Relaxed structures: NiCuSb2

Films of NiCuSb2 with (11-20) faces were cut to different thicknesses. Each has the bulk's composition, and bare surfaces. The in-plane lattice was held at the bulk's, and all atoms relaxed.

The (11-20) surface of NiCuSb2 (P-3m1), 4.0 Å film, relaxed in r2SCAN (VASP):
8
Lattice="5.1084 0 0 0 7.0376 0 0 0 15.023" pbc="T T F"
Sb 3.755 1.55 6.344
Sb 1.354 5.488 6.344
Cu 0 3.519 7.151
Ni 2.554 3.519 7.211
Ni 2.554 0 7.812
Cu 0 0 7.872
Sb 1.354 1.969 8.679
Sb 3.755 5.069 8.679

The (11-20) surface of NiCuSb2 (P-3m1), 4.0 Å film, relaxed in PBEsol (Quantum ESPRESSO):
8
Lattice="5.0385 0 0 0 7.0051 0 0 0 15.023" pbc="T T F"
Sb 3.716 1.437 6.406
Sb 1.323 5.568 6.406
Cu 0 3.503 6.959
Ni 2.519 3.503 7.032
Ni 2.519 0 7.991
Cu 0 0 8.064
Sb 1.323 2.066 8.617
Sb 3.716 4.939 8.617

The (11-20) surface of NiCuSb2 (P-3m1), 6.1 Å film, relaxed in r2SCAN (VASP):
12
Lattice="5.1084 0 0 0 7.0376 0 0 0 17.046" pbc="T T F"
Sb 3.607 1.181 6.443
Sb 1.502 5.857 6.443
Cu 0 3.519 6.713
Ni 2.554 3.519 6.765
Cu 0 0 8.523
Ni 2.554 0 8.523
Sb 1.354 2.218 8.523
Sb 3.754 4.82 8.523
Cu 0 3.519 10.333
Ni 2.554 3.519 10.281
Sb 3.607 1.181 10.603
Sb 1.502 5.857 10.603

The (11-20) surface of NiCuSb2 (P-3m1), 6.1 Å film, relaxed in PBEsol (Quantum ESPRESSO):
12
Lattice="5.0385 0 0 0 7.0051 0 0 0 17.046" pbc="T T F"
Sb 3.592 1.165 6.451
Sb 1.446 5.84 6.451
Cu 0 3.503 6.687
Ni 2.519 3.503 6.748
Cu 0 0 8.523
Ni 2.519 0 8.523
Sb 1.326 2.221 8.523
Sb 3.713 4.784 8.523
Ni 2.519 3.503 10.298
Cu 0 3.503 10.359
Sb 3.592 1.165 10.595
Sb 1.446 5.84 10.595

The (11-20) surface of NiCuSb2 (P-3m1), 8.1 Å film, relaxed in r2SCAN (VASP):
16
Lattice="5.1084 0 0 0 7.0376 0 0 0 19.0691" pbc="T T F"
Sb 3.608 1.255 6.489
Sb 1.501 5.783 6.489
Cu 0 3.519 6.732
Ni 2.554 3.519 6.759
Cu 0 0 8.375
Sb 1.377 2.254 8.527
Sb 3.732 4.784 8.527
Ni 2.554 0 8.585
Sb 3.732 1.265 10.542
Ni 2.554 3.519 10.484
Sb 1.377 5.773 10.542
Cu 0 3.519 10.694
Cu 0 0 12.337
Ni 2.554 0 12.31
Sb 1.501 2.264 12.58
Sb 3.608 4.774 12.58

The (11-20) surface of NiCuSb2 (P-3m1), 8.1 Å film, relaxed in PBEsol (Quantum ESPRESSO):
16
Lattice="5.0385 0 0 0 7.0051 0 0 0 19.0691" pbc="T T F"
Sb 3.584 1.237 6.501
Sb 1.455 5.768 6.501
Cu 0 3.503 6.703
Ni 2.519 3.503 6.75
Cu 0 0 8.404
Sb 1.341 2.255 8.531
Sb 3.697 4.75 8.531
Ni 2.519 0 8.586
Sb 3.697 1.247 10.538
Ni 2.519 3.503 10.483
Sb 1.341 5.758 10.538
Cu 0 3.503 10.665
Ni 2.519 0 12.319
Cu 0 0 12.366
Sb 1.455 2.265 12.568
Sb 3.584 4.74 12.568
